Relaxed structures: PtTa2S4Se2

In a sheet of PtTa2S4Se2, one Se atom in 10 was replaced by P, Cl or Br. All runs used one cell of 45 atoms, in which the atoms and the in-plane lattice relaxed.

A sheet of PtTa2S4Se2, relaxed in r2SCAN:
45
Lattice="8.3235 -9.263 0 8.3235 9.263 0 0 0 16.5598" pbc="T T F"
S 3.329 -1.538 6.528
S 6.659 -1.538 6.528
S 9.988 -1.538 6.528
S 13.318 -1.538 6.528
S 8.323 7.725 6.528
Se 8.323 -7.271 6.836
Se 3.329 1.992 6.836
Se 6.659 1.992 6.836
Se 9.988 1.992 6.836
Se 13.318 1.992 6.836
S 6.659 -4.455 7.021
S 9.988 -4.455 7.021
S 4.994 4.808 7.021
S 8.323 4.808 7.021
S 11.653 4.808 7.021
Ta 4.994 -2.809 7.866
Ta 8.323 -2.809 7.866
Ta 11.653 -2.809 7.866
Ta 6.659 6.454 7.866
Ta 9.988 6.454 7.866
Pt 0 0 8.28
Pt 3.329 0 8.28
Pt 6.659 0 8.28
Pt 9.988 0 8.28
Pt 13.318 0 8.28
Ta 6.659 -6.454 8.693
Ta 9.988 -6.454 8.693
Ta 4.994 2.809 8.693
Ta 8.323 2.809 8.693
Ta 11.653 2.809 8.693
S 4.994 -4.808 9.539
S 8.323 -4.808 9.539
S 11.653 -4.808 9.539
S 6.659 4.455 9.539
S 9.988 4.455 9.539
Se 3.329 -1.992 9.724
Se 6.659 -1.992 9.724
Se 9.988 -1.992 9.724
Se 13.318 -1.992 9.724
Se 8.323 7.271 9.724
S 8.323 -7.725 10.032
S 3.329 1.538 10.032
S 6.659 1.538 10.032
S 9.988 1.538 10.032
S 13.318 1.538 10.032

A sheet of PtTa2S4Se2, relaxed in PBEsol:
45
Lattice="8.1753 -9.1154 0 8.1753 9.1154 0 0 0 16.5598" pbc="T T F"
S 3.27 -1.506 6.506
S 6.54 -1.506 6.506
S 9.81 -1.506 6.506
S 13.08 -1.506 6.506
S 8.175 7.609 6.506
Se 8.175 -7.158 6.803
Se 3.27 1.958 6.803
Se 6.54 1.958 6.803
Se 9.81 1.958 6.803
Se 13.08 1.958 6.803
S 6.54 -4.39 7.039
S 9.81 -4.39 7.039
S 4.905 4.726 7.039
S 8.175 4.726 7.039
S 11.445 4.726 7.039
Ta 4.905 -2.733 7.879
Ta 8.175 -2.733 7.879
Ta 11.445 -2.733 7.879
Ta 6.54 6.382 7.879
Ta 9.81 6.382 7.879
Pt 0 0 8.28
Pt 3.27 0 8.28
Pt 6.54 0 8.28
Pt 9.81 0 8.28
Pt 13.08 0 8.28
Ta 6.54 -6.382 8.681
Ta 9.81 -6.382 8.681
Ta 4.905 2.733 8.681
Ta 8.175 2.733 8.681
Ta 11.445 2.733 8.681
S 4.905 -4.726 9.521
S 8.175 -4.726 9.521
S 11.445 -4.726 9.521
S 6.54 4.39 9.521
S 9.81 4.39 9.521
Se 3.27 -1.958 9.757
Se 6.54 -1.958 9.757
Se 9.81 -1.958 9.757
Se 13.08 -1.958 9.757
Se 8.175 7.158 9.757
S 8.175 -7.609 10.054
S 3.27 1.506 10.054
S 6.54 1.506 10.054
S 9.81 1.506 10.054
S 13.08 1.506 10.054

P substituting for Se in a sheet of PtTa2S4Se2, 1 in 10, relaxed in r2SCAN:
45
Lattice="8.268 -9.2495 0 8.268 9.2495 0 0 0 16.5598" pbc="T T F"
S 3.305 -1.563 6.493
S 13.231 -1.563 6.493
S 6.61 -1.54 6.513
S 9.926 -1.54 6.513
S 8.268 7.824 6.583
Se 3.202 1.954 6.839
Se 6.581 1.987 6.792
Se 9.955 1.987 6.792
Se 13.334 1.954 6.839
P 8.268 -7.243 6.937
S 6.636 -4.472 7.039
S 9.9 -4.472 7.039
S 4.949 4.784 7.007
S 8.268 4.83 6.976
S 11.587 4.784 7.007
Ta 4.959 -2.818 7.859
Ta 8.268 -2.805 7.861
Ta 11.577 -2.818 7.859
Ta 6.614 6.459 7.858
Ta 9.922 6.459 7.858
Pt 8.268 -9.128 8.343
Pt 3.3 -0.041 8.262
Pt 6.607 0.008 8.255
Pt 9.929 0.008 8.255
Pt 13.236 -0.041 8.262
Ta 8.268 2.805 8.644
Ta 4.945 2.797 8.678
Ta 11.591 2.797 8.678
Ta 6.664 -6.435 8.757
Ta 9.872 -6.435 8.757
S 6.617 4.443 9.508
S 9.919 4.443 9.508
S 4.952 -4.802 9.553
S 11.584 -4.802 9.553
S 8.268 -4.743 9.597
Se 3.304 -2.02 9.723
Se 6.605 -1.968 9.717
Se 9.931 -1.968 9.717
Se 13.232 -2.02 9.723
Se 8.268 7.263 9.739
S 3.311 1.489 10.018
S 6.621 1.544 10.007
S 9.915 1.544 10.007
S 13.225 1.489 10.018
S 8.268 -7.667 10.156

P substituting for Se in a sheet of PtTa2S4Se2, 1 in 10, relaxed in PBEsol:
45
Lattice="8.1301 -9.0953 0 8.1301 9.0953 0 0 0 16.5598" pbc="T T F"
S 3.253 -1.511 6.483
S 6.502 -1.514 6.487
S 9.759 -1.514 6.487
S 13.008 -1.511 6.483
S 8.13 7.683 6.54
Se 3.099 1.94 6.814
Se 6.452 1.947 6.755
Se 9.808 1.947 6.755
Se 13.161 1.94 6.814
P 8.13 -7.14 6.904
S 4.861 4.705 7.022
S 8.13 4.734 6.983
S 11.4 4.705 7.022
S 6.531 -4.404 7.066
S 9.729 -4.404 7.066
Ta 4.881 -2.738 7.872
Ta 8.13 -2.724 7.88
Ta 11.379 -2.738 7.872
Ta 6.504 6.374 7.86
Ta 9.756 6.374 7.86
Pt 8.13 -9.007 8.326
Pt 3.232 -0.021 8.273
Pt 6.493 0.001 8.252
Pt 9.767 0.001 8.252
Pt 13.028 -0.021 8.273
Ta 8.13 2.72 8.619
Ta 4.861 2.716 8.659
Ta 11.399 2.716 8.659
Ta 6.543 -6.346 8.766
Ta 9.717 -6.346 8.766
S 4.864 -4.709 9.543
S 11.396 -4.709 9.543
S 6.507 4.365 9.481
S 9.753 4.365 9.481
S 8.13 -4.657 9.592
Se 3.239 -1.975 9.752
Se 13.021 -1.975 9.752
Se 6.492 -1.938 9.753
Se 9.769 -1.938 9.753
Se 8.13 7.124 9.762
S 6.511 1.508 10.02
S 9.75 1.508 10.02
S 3.261 1.471 10.057
S 12.999 1.471 10.057
S 8.13 -7.574 10.161

Cl substituting for Se in a sheet of PtTa2S4Se2, 1 in 10, relaxed in r2SCAN:
45
Lattice="8.3483 -9.2352 0 8.3483 9.2352 0 0 0 16.5598" pbc="T T F"
S 3.34 -1.522 6.541
S 6.676 -1.534 6.529
S 10.021 -1.534 6.529
S 13.357 -1.522 6.541
S 8.348 7.671 6.513
Se 3.307 1.993 6.821
Se 6.671 1.982 6.835
Se 10.026 1.982 6.835
Se 13.39 1.993 6.821
Cl 8.348 -7.243 6.889
S 6.668 -4.438 7.007
S 10.029 -4.438 7.007
S 5.005 4.797 7.027
S 8.348 4.784 7.038
S 11.692 4.797 7.027
Ta 5.018 -2.791 7.876
Ta 8.348 -2.794 7.865
Ta 11.679 -2.791 7.876
Ta 6.667 6.429 7.867
Ta 10.029 6.429 7.867
Pt 3.282 0.022 8.289
Pt 6.669 -0.004 8.285
Pt 10.027 -0.004 8.285
Pt 13.414 0.022 8.289
Pt 8.348 9.202 8.26
Ta 6.608 -6.427 8.681
Ta 10.088 -6.427 8.681
Ta 5.034 2.791 8.691
Ta 8.348 2.783 8.696
Ta 11.662 2.791 8.691
S 8.348 -4.827 9.482
S 5.004 -4.802 9.556
S 11.693 -4.802 9.556
S 6.681 4.431 9.553
S 10.016 4.431 9.553
Se 3.336 -1.977 9.724
Se 6.682 -1.996 9.727
Se 10.014 -1.996 9.727
Se 13.361 -1.977 9.724
Se 8.348 7.284 9.698
S 8.348 -7.696 9.974
S 6.681 1.528 10.037
S 10.016 1.528 10.037
S 3.35 1.552 10.045
S 13.346 1.552 10.045

Cl substituting for Se in a sheet of PtTa2S4Se2, 1 in 10, relaxed in PBEsol:
45
Lattice="8.2092 -9.0965 0 8.2092 9.0965 0 0 0 16.5598" pbc="T T F"
S 3.288 -1.495 6.513
S 6.567 -1.499 6.51
S 9.852 -1.499 6.51
S 13.131 -1.495 6.513
S 8.209 7.569 6.494
Se 3.266 1.961 6.796
Se 6.566 1.955 6.808
Se 9.852 1.955 6.808
Se 13.153 1.961 6.796
Cl 8.209 -7.129 6.894
S 6.558 -4.375 7.027
S 9.861 -4.375 7.027
S 4.921 4.718 7.036
S 8.209 4.709 7.048
S 11.497 4.718 7.036
Ta 4.934 -2.725 7.881
Ta 8.209 -2.725 7.879
Ta 11.484 -2.725 7.881
Ta 6.555 6.36 7.871
Ta 9.864 6.36 7.871
Pt 3.227 0.015 8.287
Pt 6.554 0 8.288
Pt 9.865 0 8.288
Pt 13.191 0.015 8.287
Pt 8.209 9.072 8.267
Ta 6.509 -6.367 8.67
Ta 9.909 -6.367 8.67
Ta 4.949 2.722 8.679
Ta 8.209 2.718 8.684
Ta 11.47 2.722 8.679
S 4.92 -4.727 9.531
S 8.209 -4.748 9.477
S 11.499 -4.727 9.531
S 6.57 4.375 9.53
S 9.848 4.375 9.53
Se 8.209 7.17 9.724
Se 3.28 -1.952 9.751
Se 6.569 -1.961 9.757
Se 9.849 -1.961 9.757
Se 13.139 -1.952 9.751
S 8.209 -7.589 10.01
S 3.292 1.518 10.063
S 6.569 1.501 10.062
S 9.85 1.501 10.062
S 13.127 1.518 10.063

Br substituting for Se in a sheet of PtTa2S4Se2, 1 in 10, relaxed in r2SCAN:
45
Lattice="8.3614 -9.2478 0 8.3614 9.2478 0 0 0 16.5598" pbc="T T F"
S 6.686 -1.525 6.545
S 10.036 -1.525 6.545
S 8.361 7.622 6.481
S 3.342 -1.521 6.552
S 13.381 -1.521 6.552
Br 8.361 -7.288 6.681
Se 3.358 2.004 6.824
Se 13.365 2.004 6.824
Se 6.694 1.987 6.862
Se 10.029 1.987 6.862
S 6.668 -4.428 7.003
S 10.055 -4.428 7.003
S 5.018 4.807 7.041
S 11.705 4.807 7.041
S 8.361 4.774 7.066
Ta 5.022 -2.787 7.884
Ta 8.361 -2.796 7.87
Ta 11.701 -2.787 7.884
Ta 6.683 6.432 7.875
Ta 10.04 6.432 7.875
Pt 8.361 9.175 8.206
Pt 3.296 0.032 8.291
Pt 6.685 -0.001 8.306
Pt 10.038 -0.001 8.306
Pt 13.427 0.032 8.291
Ta 6.604 -6.433 8.657
Ta 10.119 -6.433 8.657
Ta 5.049 2.801 8.711
Ta 8.361 2.787 8.727
Ta 11.673 2.801 8.711
S 8.361 -4.85 9.458
S 5.014 -4.805 9.556
S 11.709 -4.805 9.556
S 6.691 4.442 9.574
S 10.032 4.442 9.574
Se 3.338 -1.966 9.729
Se 6.694 -2.003 9.736
Se 10.029 -2.003 9.736
Se 13.385 -1.966 9.729
Se 8.361 7.289 9.7
S 8.361 -7.726 9.898
S 3.35 1.565 10.046
S 13.373 1.565 10.046
S 6.688 1.531 10.061
S 10.035 1.531 10.061

Br substituting for Se in a sheet of PtTa2S4Se2, 1 in 10, relaxed in PBEsol:
45
Lattice="8.2244 -9.1089 0 8.2244 9.1089 0 0 0 16.5598" pbc="T T F"
S 3.29 -1.497 6.522
S 6.578 -1.491 6.527
S 9.87 -1.491 6.527
S 13.159 -1.497 6.522
S 8.224 7.527 6.466
Br 8.224 -7.159 6.695
Se 3.316 1.967 6.797
Se 6.591 1.962 6.833
Se 9.858 1.962 6.833
Se 13.133 1.967 6.797
S 6.561 -4.366 7.024
S 9.888 -4.366 7.024
S 4.934 4.726 7.05
S 8.224 4.702 7.076
S 11.515 4.726 7.05
Ta 4.938 -2.722 7.89
Ta 8.224 -2.726 7.884
Ta 11.511 -2.722 7.89
Ta 6.572 6.364 7.879
Ta 9.876 6.364 7.879
Pt 8.224 9.051 8.22
Pt 3.246 0.021 8.287
Pt 6.573 0.004 8.307
Pt 9.876 0.004 8.307
Pt 13.203 0.021 8.287
Ta 6.509 -6.374 8.646
Ta 9.94 -6.374 8.646
Ta 4.962 2.731 8.697
Ta 8.224 2.722 8.716
Ta 11.487 2.731 8.697
S 8.224 -4.77 9.454
S 4.932 -4.731 9.53
S 11.517 -4.731 9.53
S 6.582 4.386 9.548
S 9.867 4.386 9.548
Se 8.224 7.179 9.728
Se 6.582 -1.967 9.764
Se 9.867 -1.967 9.764
Se 3.284 -1.945 9.755
Se 13.165 -1.945 9.755
S 8.224 -7.616 9.944
S 3.291 1.527 10.062
S 6.577 1.505 10.084
S 9.872 1.505 10.084
S 13.158 1.527 10.062
